Relaxed structures: La2ZnCrO6

Films of La2ZnCrO6 with (11-20) faces were cut to different thicknesses. Each has the bulk's composition, and bare surfaces. The in-plane lattice was held at the bulk's, and all atoms relaxed.

The (11-20) surface of La2ZnCrO6 (R-3), 5.5 Å film, spin-polarized, relaxed in r2SCAN:
20
Lattice="5.4719 0.0137 0 -0.2154 7.8044 0 0 0 18.2925" pbc="T T F"
O 1.532 0.006 6.609
O 4.641 3.914 6.879
La 0.21 1.984 7.633
La 0.078 5.857 7.663
Cr 2.687 0.02 7.911
Zn 3.041 3.919 7.986
O 4.488 0.036 8.126
O 2.65 1.995 8.101
O 2.572 5.835 8.065
O 0.964 3.932 8.947
O 1.449 7.782 9.346
O -0.022 1.914 10.191
O 3.613 3.887 10.167
O -0.159 5.878 10.227
Zn 4.844 7.808 10.307
Cr -0.059 3.889 10.382
La 2.335 5.856 10.629
La 2.418 1.925 10.659
O 3.459 0.008 11.414
O 1.097 3.903 11.684

The (11-20) surface of La2ZnCrO6 (R-3), 5.5 Å film, spin-polarized, relaxed in PBEsol:
20
Lattice="5.4287 0 0 -0.2331 7.7559 0 0 0 18.2925" pbc="T T F"
O 1.521 0.005 6.62
O 4.612 3.877 6.879
La 0.22 1.972 7.642
La 0.077 5.824 7.68
Cr 2.669 0.017 7.922
Zn 3.033 3.889 7.995
O 4.464 0.024 8.119
O 2.624 1.972 8.127
O 2.534 5.797 8.083
O 0.957 3.907 8.943
O 1.408 7.726 9.349
O -0.026 1.906 10.166
O 3.563 3.854 10.173
O -0.169 5.836 10.21
Zn 4.761 7.745 10.298
Cr -0.071 3.861 10.37
La 2.288 5.81 10.613
La 2.378 1.906 10.65
O 3.415 0.001 11.414
O 1.077 3.873 11.673

The (11-20) surface of La2ZnCrO6 (R-3), 8.3 Å film, spin-polarized, relaxed in r2SCAN:
30
Lattice="5.4719 0.0137 0 -0.2154 7.8044 0 0 0 21.0645" pbc="T T F"
O 1.324 0.03 6.721
O 4.679 3.899 6.723
La 0.107 2.031 7.745
Zn 2.95 3.921 7.673
La -0.016 5.809 7.665
O 2.514 5.854 7.817
Cr 2.402 7.808 7.91
O 2.579 1.985 7.987
O 4.406 0.013 8.322
O 0.964 4.025 9.002
O 3.816 3.949 9.504
O 1.549 7.731 9.474
O -0.007 1.929 10.377
Zn 0 0 10.532
La 2.677 2.082 10.543
Cr -0.108 3.902 10.532
La 2.58 5.736 10.522
O 5.263 5.889 10.688
O 3.708 0.087 11.591
O 1.441 3.869 11.56
O 4.293 3.793 12.063
O 0.851 7.805 12.742
O 2.677 5.833 13.077
Cr 2.855 0.01 13.154
O 2.742 1.964 13.248
La 5.15 5.787 13.319
La 5.272 2.009 13.4
Zn 2.306 3.897 13.392
O 0.578 3.919 14.341
O 3.933 7.788 14.343

The (11-20) surface of La2ZnCrO6 (R-3), 8.3 Å film, spin-polarized, relaxed in PBEsol:
30
Lattice="5.4287 0 0 -0.2331 7.7559 0 0 0 21.0645" pbc="T T F"
O 1.307 0.027 6.75
O 4.616 3.871 6.741
Zn 2.886 3.892 7.689
La -0.05 5.761 7.724
La 0.087 2.048 7.786
O 2.485 5.845 7.817
Cr 2.584 -0.001 7.921
O 2.543 1.942 8.011
O 4.362 0.02 8.324
O 0.988 4.005 8.97
O 3.757 3.916 9.496
O 1.516 7.66 9.481
O 0.004 1.918 10.378
Zn 0 0 10.532
La 2.646 2.078 10.546
Cr -0.117 3.878 10.532
La 2.549 5.678 10.519
O 5.191 5.838 10.687
O 3.68 0.096 11.583
O 1.439 3.839 11.568
O 4.208 3.751 12.094
O 0.834 7.736 12.74
Cr 2.845 0.001 13.144
O 2.653 5.814 13.054
O 2.711 1.911 13.248
La 5.245 1.995 13.341
La 5.109 5.708 13.279
Zn 2.31 3.864 13.376
O 0.58 3.885 14.324
O 3.889 7.728 14.315

The (11-20) surface of La2ZnCrO6 (R-3), 11.1 Å film, spin-polarized, relaxed in r2SCAN:
40
Lattice="5.4719 0.0137 0 -0.2154 7.8044 0 0 0 23.8365" pbc="T T F"
O 4.152 4.022 6.72
O 2.741 6.683 6.786
O 0.744 0.229 6.891
La 5.171 2.171 7.739
Zn 2.577 3.896 7.729
La 4.989 5.992 7.691
Cr 2.34 0.043 7.763
O 2.542 1.819 7.856
O 0.931 4.246 8.618
O 3.765 7.728 8.893
O 1.272 7.292 9.201
O 3.663 3.983 9.447
O 0.151 1.981 10.088
Zn 5.367 0.043 10.492
Cr 5.345 3.915 10.463
La 2.65 2.007 10.561
La 2.577 5.83 10.658
O 5.09 5.833 10.783
O 1.46 3.838 11.631
O 3.827 0.396 11.8
O 4.273 3.527 12.037
O 1.169 0.071 12.205
O 2.795 5.894 13.053
La 5.308 5.897 13.179
La -0.021 1.902 13.275
Zn 2.733 3.88 13.344
Cr 2.755 0.008 13.373
O 2.478 1.928 13.748
O 4.222 7.744 14.39
O 1.141 4.421 14.636
O 4.12 3.999 14.943
O 1.482 7.467 15.219
O 0.086 2.09 15.98
Zn 0.052 0.013 16.108
La 2.929 1.752 16.098
Cr 0.288 3.866 16.073
La 2.896 5.735 16.146
O 1.884 3.68 16.946
O 5.144 5.045 17.05
O 3.733 7.705 17.117

The (11-20) surface of La2ZnCrO6 (R-3), 11.1 Å film, spin-polarized, relaxed in PBEsol:
40
Lattice="5.4287 0 0 -0.2331 7.7559 0 0 0 23.8365" pbc="T T F"
O 4.267 3.933 6.752
O 0.82 0.153 6.919
O 2.56 6.208 7.264
Zn 2.631 3.955 7.725
La 5.042 5.893 7.724
La 5.196 2.087 7.782
Cr 2.37 0.009 7.879
O 2.594 1.808 7.864
O 0.985 4.192 8.74
O 3.869 7.716 8.863
O 1.348 7.481 9.416
O 3.705 3.957 9.483
O 0.123 2.017 10.164
Zn 5.32 0.044 10.529
La 2.638 1.983 10.508
Cr -0.089 3.888 10.495
La 2.571 5.788 10.62
O 5.105 5.771 10.799
O 1.495 3.813 11.568
O 3.738 0.33 11.768
O 4.289 3.548 12.069
O 1.103 0.065 12.269
O 2.689 5.863 13.038
La 5.222 5.846 13.217
La -0.04 1.894 13.329
Zn 2.706 3.834 13.307
Cr 2.454 7.746 13.342
O 2.475 1.861 13.672
O 1.017 4.153 14.421
O 4.089 7.676 14.354
O 3.925 3.918 14.974
O 1.38 7.442 15.096
O 0.004 2.07 15.972
Cr 0.228 3.869 15.958
La 2.831 1.791 16.055
La 2.752 5.74 16.113
Zn 5.162 7.679 16.112
O 5.233 5.426 16.573
O 1.778 3.725 16.917
O 3.526 7.701 17.085
